Relaxed structures: SnGeSi2O8

In SnGeSi2O8, every Ge atom was replaced by C, Hf or Pb. Each began in the structure of SnGeSi2O8, and the atoms and the lattice relaxed within its symmetry.

SnCSi2O8 (Imm2), relaxed in r2SCAN (VASP):
{"group": "Imm2", "cell": {"a": 5.759, "b": 6.133, "c": 6.747}, "sites": [["C", "2b", 0, 0.5, 0.2641], ["O", "4c", 0.1919, 0.5, 0.9366], ["O", "4c", 0.249, 0.5, 0.5602], ["O", "4d", 0, 0.196, 0.7566], ["O", "4d", 0, 0.3099, 0.2647], ["Si", "2a", 0, 0, 0.9445], ["Si", "2b", 0, 0.5, 0.7475], ["Sn", "2a", 0, 0, 0.5078]]}

SnHfSi2O8 (Imm2), unstable to distortion according to a learned potential, relaxed in r2SCAN (VASP):
{"group": "Imm2", "cell": {"a": 6.345, "b": 6.409, "c": 5.933}, "sites": [["Hf", "2b", 0, 0.5, 0.2543], ["O", "4c", 0.1861, 0.5, 0.9693], ["O", "4c", 0.1928, 0.5, 0.5321], ["O", "4d", 0, 0.1881, 0.2157], ["O", "4d", 0, 0.1909, 0.7772], ["Si", "2a", 0, 0, 0.0051], ["Si", "2b", 0, 0.5, 0.7554], ["Sn", "2a", 0, 0, 0.4967]]}

SnPbSi2O8 (Imm2), unstable to distortion according to a learned potential, relaxed in r2SCAN (VASP):
{"group": "Imm2", "cell": {"a": 6.41, "b": 6.513, "c": 5.996}, "sites": [["O", "4c", 0.1883, 0.5, 0.96], ["O", "4c", 0.1935, 0.5, 0.538], ["O", "4d", 0, 0.1803, 0.2188], ["O", "4d", 0, 0.1873, 0.7791], ["Pb", "2b", 0, 0.5, 0.2507], ["Si", "2a", 0, 0, 0.0043], ["Si", "2b", 0, 0.5, 0.7533], ["Sn", "2a", 0, 0, 0.4999]]}

SnHfSi2O8 (Imm2), held on the lattice of SnGeSi2O8, relaxed in r2SCAN (VASP):
{"group": "Imm2", "cell": {"a": 6.147, "b": 6.307, "c": 5.74}, "sites": [["Hf", "2b", 0, 0.5, 0.2413], ["O", "4c", 0.1883, 0, 0.7872], ["O", "4c", 0.1966, 0, 0.2238], ["O", "4d", 0, 0.3034, 0.9675], ["O", "4d", 0, 0.3109, 0.5281], ["Si", "2a", 0, 0, 0.9995], ["Si", "2b", 0, 0.5, 0.742], ["Sn", "2a", 0, 0, 0.5039]]}

SnHfSi2O8 (Imm2), held on the lattice of SnGeSi2O8, relaxed in PBEsol (VASP):
{"group": "Imm2", "cell": {"a": 6.163, "b": 6.315, "c": 5.758}, "sites": [["Hf", "2b", 0, 0.5, 0.2405], ["O", "4c", 0.1887, 0, 0.7875], ["O", "4c", 0.1968, 0, 0.2242], ["O", "4d", 0, 0.303, 0.9676], ["O", "4d", 0, 0.3112, 0.5272], ["Si", "2a", 0, 0, 0], ["Si", "2b", 0, 0.5, 0.7422], ["Sn", "2a", 0, 0, 0.5043]]}
